Cu4O2SeS (P2)

This crystal was built from Cu2OSe (C2; itself made from CuO by substitution) by making a 1 + 1 superlattice of Se and S (100) planes ({110} on the underlying tetragonal axes).

The geometry is from PBEsol (VASP, 520 eV cutoff) under symmetry constraints.

Computing times, on virtual CPUs of a shared server
Method | k-points | One run
PBEsol (VASP) | 8×8×6 | not given
MS2 (GPAW) | 8×8×6 | 7.3 min on 8 CPUs
One run is the wall time to compute the 8-atom cell from scratch, at fixed geometry with those k-points, plus any analysis of its bands, orbitals and charges, which differs between methods.

The density of states is a broadened average over interpolated bands, and can be 20% or more from the value at the Fermi level itself. The formation energy's elemental references include the S8 molecule.

The crystal is monoclinic (P2). Its primitive cell in extended XYZ format, in Å:
8
Lattice="0 4.4556 0 0.0714 0 4.4629 5.7063 0 -0.2454" pbc="T T T"
O 2.853 2.196 -0.123
O 2.889 4.427 2.109
Cu 4.053 3.314 0.92
Cu 4.089 1.134 3.199
Cu 1.689 1.134 1.018
Cu 1.725 3.314 3.298
S 0 2.263 0
Se 0.036 0.039 2.231

Formation energy (eV/atom): PBEsol gives −0.323
Volume per atom (Å³): PBEsol gives 14.19
Density of states within 0.4 eV of E_F (states/eV per atom): PBEsol gives 0.42

It has no band gap in PBEsol.

The machine-learned potential MACE-MPA-0 relaxes the crystal into a higher symmetry, or very nearly so.